Relaxed structures: CsCu3SSe

In CsCu3SSe, a fraction x of the Se atoms was replaced by Te. Every composition used one cell of 12 atoms with 2 of these sites, and the atoms and the lattice relaxed.

CsCu3SSe (Cm), relaxed in r2SCAN (VASP):
{"group": "Cm", "cell": {"a": 9.203, "b": 5.325, "c": 6.965, "beta": 90.09}, "sites": [["Cs", "2a", 0.0001, 0, 0.9857], ["Cu", "2a", 0.4998, 0, 0.5115], ["Cu", "4b", 0.2501, 0.2496, 0.5116], ["S", "2a", 0.3334, 0, 0.7307], ["Se", "2a", 0.1666, 0.5, 0.2686]]}

CsCu3SSe (Cm), relaxed in PBEsol (GPAW):
{"group": "Cm", "cell": {"a": 9.133, "b": 5.278, "c": 6.848, "beta": 90.03}, "sites": [["Cs", "2a", 0.5, 0.5, 0.9856], ["Cu", "2a", 0.4996, 0, 0.5114], ["Cu", "4b", 0.2502, 0.2494, 0.5114], ["S", "2a", 0.3334, 0, 0.7367], ["Se", "2a", 0.1666, 0.5, 0.2631]]}

CsCu3SSe (Cm), relaxed in HSE06 (VASP):
{"group": "Cm", "cell": {"a": 9.578, "b": 5.521, "c": 6.833, "beta": 90.05}, "sites": [["Cs", "2a", 0.5, 0.5, 0.989], ["Cu", "2a", 0.0017, 0.5, 0.51], ["Cu", "4b", 0.2492, 0.2524, 0.5101], ["S", "2a", 0.1667, 0.5, 0.7286], ["Se", "2a", 0.3333, 0, 0.2718]]}

Cs2Cu6S2TeSe (Cm), relaxed in PBEsol (GPAW):
{"group": "Cm", "cell": {"a": 16.883, "b": 5.283, "c": 9.134, "beta": 122.72}, "sites": [["Cs", "2a", 0.4804, 0.5, 0.9688], ["Cs", "2a", 0.4903, 0, 0.502], ["Cu", "2a", 0.2564, 0, 0.7563], ["Cu", "2a", 0.2609, 0.5, 0.2607], ["Cu", "4b", 0.2578, 0.2495, 0.5066], ["Cu", "4b", 0.2592, 0.2505, 0.0107], ["S", "2a", 0.3659, 0, 0.7], ["S", "2a", 0.3692, 0.5, 0.2013], ["Se", "2a", 0.1386, 0, 0.8086], ["Te", "2a", 0.1239, 0.5, 0.2872]]}

Cs2Cu6S2TeSe (Cm), relaxed in HSE06 (VASP) (doubtful: it relaxed to a cell whose proportions differ from the given one's by over 8%):
{"group": "Cm", "cell": {"a": 17.009, "b": 5.551, "c": 9.637, "beta": 124.33}, "sites": [["Cs", "2a", 0.0076, 0.5, 0.496], ["Cs", "2a", 0.0166, 0, 0.0284], ["Cu", "2a", 0.2416, 0, 0.7452], ["Cu", "2a", 0.243, 0.5, 0.2445], ["Cu", "4b", 0.2412, 0.2476, 0.9892], ["Cu", "4b", 0.2436, 0.2553, 0.4929], ["S", "2a", 0.1344, 0, 0.8018], ["S", "2a", 0.1365, 0.5, 0.3031], ["Se", "2a", 0.3572, 0.5, 0.1884], ["Te", "2a", 0.3737, 0, 0.7087]]}

CsCu3STe (Cm), relaxed in r2SCAN (VASP):
{"group": "Cm", "cell": {"a": 9.197, "b": 5.309, "c": 7.531, "beta": 90.01}, "sites": [["Cs", "2a", 0.5, 0.5, 0.9557], ["Cu", "2a", 0.4996, 0, 0.5232], ["Cu", "4b", 0.2503, 0.2495, 0.5233], ["S", "2a", 0.1666, 0.5, 0.7274], ["Te", "2a", 0.3332, 0, 0.2668]]}

CsCu3STe (Cm), relaxed in PBEsol (GPAW):
{"group": "Cm", "cell": {"a": 9.123, "b": 5.275, "c": 7.365, "beta": 90.05}, "sites": [["Cs", "2a", 0.5, 0.5, 0.9559], ["Cu", "2a", 0.4998, 0, 0.5226], ["Cu", "4b", 0.2501, 0.2496, 0.5227], ["S", "2a", 0.3334, 0, 0.734], ["Te", "2a", 0.1666, 0.5, 0.2619]]}
